Monoclinic Hf4Ti3N7 from first principles

The starting structure is that of HfN (Fm-3m), with 3/7 of the Hf replaced by Ti in one ordered arrangement.

Method
We optimised the atoms and lattice with plane-wave r2SCAN in VASP, keeping the symmetry. For comparison we relaxed it with the machine-learned potential PET-OMAD-S.

Computing times, on virtual CPUs of a shared Intel Xeon server
Method | k-points | One run
r2SCAN (VASP) | 10×10×5 | not given
r2SCAN (GPAW) | 10×10×5 | 43 min on 8 CPUs
SCAN (VASP) | 10×10×5 | not given
PET-OMAD-S | n/a | under 1 s on 1 CPU
One run is the wall time to compute the 14-atom cell from scratch, at fixed geometry with those k-points, plus any analysis of its bands, orbitals and charges, which differs between methods.

The density of states is a broadened average over interpolated bands, and can be 20% or more from the value at the Fermi level itself.

Structure
The crystal is monoclinic (C2/m). Its primitive cell in extended XYZ format, in Å:
14
Lattice="-3.1168 0 0 1.5584 -6.8319 -0.0058 0 2.8913 7.0878" pbc="T T T"
N 0 0.725 6.586
N -1.558 -1.052 4.523
N 0 -2.889 2.559
N -1.558 -4.666 0.496
N 0 -3.597 5.555
N 0 1.446 3.544
N -1.558 -0.344 1.527
Ti 0 0 0
Ti 0 -0.784 3.042
Ti -1.558 -3.157 4.04
Hf -1.558 1.142 5.057
Hf -1.558 -2.435 1.053
Hf 0 -1.505 6.029
Hf 0 -5.083 2.025

Properties
Property | Method and value
Formation energy (eV/atom) | r2SCAN gives −1.979, PET-OMAD-S gives −1.931
Volume per atom (Å³) | r2SCAN gives 10.78, PET-OMAD-S gives 10.57
Bulk modulus (GPa) | PET-OMAD-S gives 258
Density of states within 0.4 eV of E_F (states/eV per atom) | r2SCAN gives 0.37

It has no band gap in r2SCAN, and the states at the Fermi level are mainly Ti d and Hf d.

Stability
At 0 K, PET-OMAD-S finds no imaginary vibration in a supercell of 28 atoms.